Trigonal Pb2CdSe2Te from first principles

The starting structure is that of PbSe (Fm-3m), with 1/3 of the Se replaced by Te and 1/3 of the Pb replaced by Cd in one ordered arrangement.

Method
The geometry is from HSE06 (VASP, 450 eV cutoff) under symmetry constraints. Single-point runs followed with LAK (VASP). Values from r2SCAN (VASP) and the machine-learned potential MACE-MPA-0 follow a separate relaxation.

Computing times, on virtual CPUs of a shared Intel Xeon server
Method | k-points | One run
HSE06 (VASP) | 4×4×2 | 5.3 min on 2 CPUs
r2SCAN (VASP) | 7×7×3 | 2 min on 1 CPU
LAK (VASP) | 7×7×3 | 2.8 min on 1 CPU
TASK (VASP) | 7×7×3 | 1.8 min on 1 CPU
MACE-MPA-0 | n/a | under 1 s on 1 CPU
One run is the wall time to compute the 6-atom cell from scratch, at fixed geometry with those k-points, plus any analysis of its bands, orbitals and charges, which differs between methods. Semilocal runs correct the energies, forces and stresses of HSE06 (VASP) for a coarse k-mesh, and a single run's time leaves them out.

Spin-orbit coupling is left out of the properties listed below, though the crystal holds Pb and Te. The HSE06 k-mesh is coarse, which can put its gap about 0.05 eV off.

Structure
data_Pb2CdSe2Te
_symmetry_space_group_name_H-M 'P-3m1'
_symmetry_Int_Tables_number 164
_cell_length_a 4.328
_cell_length_b 4.328
_cell_length_c 10.609
_cell_angle_alpha 90
_cell_angle_beta 90
_cell_angle_gamma 120
loop_
_atom_site_label
_atom_site_fract_x
_atom_site_fract_y
_atom_site_fract_z
Se1 0.6667 0.3333 0.1409
Cd1 0 0 0
Te1 0 0 0.5
Pb1 0.3333 0.6667 0.311

Cd has 6 Se at 2.91 Å.

Properties
Property | Method and value
Band gap (eV) | HSE06 gives 0.95, r2SCAN gives 0.73, LAK gives 0.93
Formation energy (eV/atom) | HSE06 gives −0.531, r2SCAN gives −0.581, MACE-MPA-0 gives −0.474
Volume per atom (Å³) | HSE06 gives 28.69, r2SCAN gives 28.84, MACE-MPA-0 gives 29.39
Bulk modulus (GPa) | MACE-MPA-0 gives 46
Harmonic-mean hole mass (m_e) | r2SCAN gives 0.51, LAK gives 0.50
Shear modulus (GPa) | MACE-MPA-0 gives 15

In HSE06 the gap is indirect; the valence edge is mainly Se p and Pb s. PBEsol in the program GPAW disagrees on the band gap, giving 0.33 eV. Local-orbital WC in the program PySCF disagrees on the band gap, giving 0.39 eV.

Stability
At 0 K, PBEsol in the program GPAW finds no imaginary vibration at the zone centre.